Relaxed structures: RbKAuP

In RbKAuP, a fraction x of the Rb atoms was replaced by Cs. Every composition used one cell of 8 atoms with 2 of these sites, and the atoms and the lattice relaxed.

RbKAuP (P21/m), relaxed in MS2 (VASP):
{"group": "P2_1/m", "cell": {"a": 6.211, "b": 6.129, "c": 6.405, "beta": 106.0}, "sites": [["Au", "2a", 0, 0, 0], ["K", "2e", 0.1851, 0.25, 0.5121], ["P", "2e", 0.2321, 0.75, 0.2555], ["Rb", "2e", 0.4632, 0.75, 0.8215]]}

RbKAuP (P21/m), relaxed in PBEsol+D3(BJ) (SIESTA):
{"group": "P2_1/m", "cell": {"a": 6.007, "b": 5.95, "c": 6.19, "beta": 105.7}, "sites": [["Au", "2a", 0, 0, 0], ["K", "2e", 0.1863, 0.25, 0.5201], ["P", "2e", 0.2454, 0.75, 0.2676], ["Rb", "2e", 0.4622, 0.75, 0.8212]]}

CsRbK2Au2P2 (Pm), relaxed in PBEsol (our DFT code):
{"group": "Pm", "cell": {"a": 6.174, "b": 6.222, "c": 6.464, "beta": 107.34}, "sites": [["Au", "2c", 0.0021, 0.2486, 0.0006], ["Cs", "1b", 0.4584, 0.5, 0.8226], ["K", "1a", 0.188, 0, 0.5047], ["K", "1b", 0.812, 0.5, 0.4939], ["P", "1a", 0.7767, 0, 0.7429], ["P", "1b", 0.2191, 0.5, 0.2601], ["Rb", "1a", 0.5416, 0, 0.1747]]}

CsRbK2Au2P2 (Pm), relaxed in r2SCAN (our DFT code):
{"group": "Pm", "cell": {"a": 6.197, "b": 6.36, "c": 6.563, "beta": 107.94}, "sites": [["Au", "2c", 0.0021, 0.2476, 0.0012], ["Cs", "1b", 0.4554, 0.5, 0.8257], ["K", "1a", 0.1922, 0, 0.4988], ["K", "1b", 0.8082, 0.5, 0.4998], ["P", "1a", 0.7839, 0, 0.7419], ["P", "1b", 0.2109, 0.5, 0.2594], ["Rb", "1a", 0.545, 0, 0.172]]}

CsRbK2Au2P2 (Pm), relaxed in MS2 (VASP):
{"group": "Pm", "cell": {"a": 6.25, "b": 6.18, "c": 6.556, "beta": 106.84}, "sites": [["Au", "2c", 0.0017, 0.2486, 0.0007], ["Cs", "1b", 0.4575, 0.5, 0.8222], ["K", "1a", 0.1872, 0, 0.5026], ["K", "1b", 0.8133, 0.5, 0.4962], ["P", "1a", 0.7776, 0, 0.743], ["P", "1b", 0.2191, 0.5, 0.2592], ["Rb", "1a", 0.5419, 0, 0.1753]]}

CsRbK2Au2P2 (Pm), relaxed in PBEsol+D3(BJ) (SIESTA):
{"group": "Pm", "cell": {"a": 6.04, "b": 5.984, "c": 6.319, "beta": 106.41}, "sites": [["Au", "2c", 0.0019, 0.249, 0.0001], ["Cs", "1b", 0.4578, 0.5, 0.8225], ["K", "1a", 0.1888, 0, 0.514], ["K", "1b", 0.8106, 0.5, 0.484], ["P", "1a", 0.7626, 0, 0.7304], ["P", "1b", 0.2339, 0.5, 0.2718], ["Rb", "1a", 0.5425, 0, 0.1771]]}

CsKAuP (P21/m), relaxed in HSE06 (our DFT code):
{"group": "P2_1/m", "cell": {"a": 6.313, "b": 6.471, "c": 6.665, "beta": 108.58}, "sites": [["Au", "2a", 0, 0, 0], ["Cs", "2e", 0.4531, 0.75, 0.8241], ["K", "2e", 0.1904, 0.25, 0.4991], ["P", "2e", 0.2035, 0.75, 0.256]]}

CsKAuP (P21/m), relaxed in PBEsol (our DFT code):
{"group": "P2_1/m", "cell": {"a": 6.214, "b": 6.248, "c": 6.593, "beta": 108.13}, "sites": [["Au", "2a", 0, 0, 0], ["Cs", "2e", 0.4538, 0.75, 0.825], ["K", "2e", 0.1898, 0.25, 0.4976], ["P", "2e", 0.2109, 0.75, 0.2614]]}

CsKAuP (P21/m), relaxed in PBEsol+D3(BJ) (SIESTA):
{"group": "P2_1/m", "cell": {"a": 6.072, "b": 6.008, "c": 6.435, "beta": 107.05}, "sites": [["Au", "2a", 0, 0, 0], ["Cs", "2e", 0.4538, 0.75, 0.8232], ["K", "2e", 0.1911, 0.25, 0.5103], ["P", "2e", 0.2271, 0.75, 0.2727]]}
